Relaxed structures: HfRu2NiSi4

In HfRu2NiSi4, every Hf atom was replaced by Ti or V. Each began in the structure of HfRu2NiSi4, and the atoms and the lattice relaxed within its symmetry.

HfRu2NiSi4 (Pm), relaxed in PBEsol (VASP):
{"group": "Pm", "cell": {"a": 5.972, "b": 3.038, "c": 6.229, "beta": 91.97}, "sites": [["Hf", "1a", 0.2163, 0, 0.023], ["Ni", "1b", 0.6941, 0.5, 0.519], ["Ru", "1a", 0.2983, 0, 0.4756], ["Ru", "1b", 0.7924, 0.5, 0.9766], ["Si", "1a", 0.6242, 0, 0.239], ["Si", "1a", 0.9335, 0, 0.6764], ["Si", "1b", 0.0131, 0.5, 0.3323], ["Si", "1b", 0.4281, 0.5, 0.758]]}

VRu2NiSi4 (Pm), held on the lattice of HfRu2NiSi4, spin-polarized, relaxed in PBEsol (VASP):
{"group": "Pm", "cell": {"a": 5.973, "b": 3.038, "c": 6.227, "beta": 91.97}, "sites": [["Ni", "1b", 0.6927, 0.5, 0.5121], ["Ru", "1a", 0.3033, 0, 0.4859], ["Ru", "1b", 0.8117, 0.5, 0.9823], ["Si", "1a", 0.5996, 0, 0.2222], ["Si", "1a", 0.9368, 0, 0.6776], ["Si", "1b", 0.0317, 0.5, 0.3232], ["Si", "1b", 0.4275, 0.5, 0.7838], ["V", "1a", 0.1967, 0, 0.0128]]}
